Relaxed structures: W2Mo2S5Te3

One point defect at a time was put into W2Mo2S5Te3: W-on-Mo antisite (next to 4 S and 2 Te); Te vacancy (site 2 of 3). The perfect cell has 24 atoms. Its lattice was held, and the atoms relaxed.

W2Mo2S5Te3 (Pm), relaxed in r2SCAN+rVV10:
{"group": "Pm", "cell": {"a": 5.709, "b": 3.301, "c": 13.177, "beta": 90.03}, "sites": [["Mo", "1b", 0.1683, 0.5, 0.7388], ["Mo", "1b", 0.8392, 0.5, 0.2458], ["S", "1a", 0.3325, 0, 0.6248], ["S", "1a", 0.6643, 0, 0.1344], ["S", "1b", 0.1678, 0.5, 0.3608], ["S", "1b", 0.1694, 0.5, 0.129], ["S", "1b", 0.8332, 0.5, 0.6255], ["Te", "1a", 0.3331, 0, 0.8841], ["Te", "1a", 0.6669, 0, 0.3911], ["Te", "1b", 0.8332, 0.5, 0.8831], ["W", "1a", 0.3277, 0, 0.2456], ["W", "1a", 0.6644, 0, 0.7371]]}

A neutral W-on-Mo antisite (next to 4 S and 2 Te) in W2Mo2S5Te3 (Pm), 24-atom cell, relaxed in r2SCAN+rVV10:
24
Lattice="-5.7089 3.301 -0.0014 5.7089 3.301 0.0014 -0.0032 3.301 -13.1771" pbc="T T T"
Te -3.809 6.602 -11.65
Te -0.953 4.951 -11.636
Te 1.9 6.602 -11.649
Te -0.953 8.252 -11.637
Mo 0.96 4.951 -9.735
W -1.917 6.602 -9.713
W 3.792 6.602 -9.712
Mo 0.96 8.252 -9.734
S 1.897 3.301 -8.233
S -0.953 4.951 -8.242
S 4.756 4.951 -8.24
S 1.897 6.602 -8.233
Te -1.905 3.304 -5.154
Te -1.905 6.598 -5.154
S -4.759 4.951 -4.755
S 0.956 4.951 -4.759
W -0.919 1.65 -3.234
W -3.843 3.295 -3.24
W 1.866 3.307 -3.238
Mo -0.912 4.951 -3.241
S -1.915 3.296 -1.771
S 3.794 3.306 -1.769
S 0.961 1.65 -1.699
S 0.967 4.951 -1.697

A neutral W-on-Mo antisite (next to 4 S and 2 Te) in W2Mo2S5Te3 (Pm), 24-atom cell, relaxed in rVV10:
24
Lattice="-5.7936 3.3515 0.0008 5.7936 3.3515 -0.0008 0.002 3.3515 -13.2146" pbc="T T T"
Te -0.962 5.027 -11.691
Te -3.86 6.703 -11.704
Te 1.934 6.703 -11.705
Te -0.962 8.379 -11.691
Mo 0.981 5.027 -9.756
Mo 0.981 8.379 -9.756
W -1.94 6.703 -9.732
W 3.854 6.703 -9.733
S 1.931 3.352 -8.236
S -0.959 5.027 -8.244
S 4.835 5.027 -8.245
S 1.931 6.703 -8.236
Te -1.935 3.355 -5.196
Te -1.935 6.699 -5.196
S -4.832 5.027 -4.783
S 0.968 5.027 -4.789
W -0.934 1.676 -3.241
W -3.902 3.345 -3.247
W 1.891 3.358 -3.248
Mo -0.925 5.027 -3.249
S -1.944 3.347 -1.761
S 3.849 3.356 -1.762
S 0.975 1.676 -1.687
S 0.981 5.027 -1.686

A neutral Te vacancy (site 2 of 3) in W2Mo2S5Te3 (Pm), 24-atom cell, relaxed in r2SCAN+rVV10:
23
Lattice="-5.7089 3.301 -0.0014 5.7089 3.301 0.0014 -0.0032 3.301 -13.1771" pbc="T T T"
Te -0.942 4.951 -11.6
Te -3.799 6.602 -11.615
Te 1.91 6.602 -11.608
Te -0.942 8.253 -11.6
Mo 0.97 4.948 -9.694
W -1.906 6.602 -9.676
W 3.805 6.602 -9.673
Mo 0.97 8.255 -9.694
S 1.915 3.301 -8.19
S 4.765 4.948 -8.2
S -0.944 4.955 -8.202
S 1.909 6.602 -8.198
Te -1.929 3.301 -5.193
S -4.751 4.944 -4.788
S 0.958 4.959 -4.786
Mo -0.959 1.596 -3.286
W -3.84 3.301 -3.271
W 1.901 3.301 -3.269
Mo -0.959 5.006 -3.286
S -1.891 3.301 -1.825
S 3.772 3.301 -1.789
S 0.928 1.684 -1.75
S 0.928 4.918 -1.75

A neutral Te vacancy (site 2 of 3) in W2Mo2S5Te3 (Pm), 24-atom cell, relaxed in rVV10:
23
Lattice="-5.7936 3.3515 0.0008 5.7936 3.3515 -0.0008 0.002 3.3515 -13.2146" pbc="T T T"
Te -0.953 5.027 -11.653
Te -3.851 6.703 -11.667
Te 1.942 6.703 -11.662
Te -0.953 8.379 -11.653
Mo 0.989 5.023 -9.713
W -1.931 6.703 -9.691
W 3.866 6.703 -9.693
Mo 0.989 8.382 -9.713
S 1.947 3.351 -8.19
S -0.952 5.03 -8.202
S 4.842 5.024 -8.203
S 1.941 6.703 -8.201
Te -1.955 3.351 -5.237
S -4.821 5.021 -4.821
S 0.973 5.033 -4.822
Mo -0.971 1.619 -3.3
W -3.9 3.351 -3.283
W 1.929 3.351 -3.284
Mo -0.971 5.084 -3.3
S -1.921 3.351 -1.822
S 3.829 3.351 -1.785
S 0.945 1.709 -1.743
S 0.945 4.994 -1.743
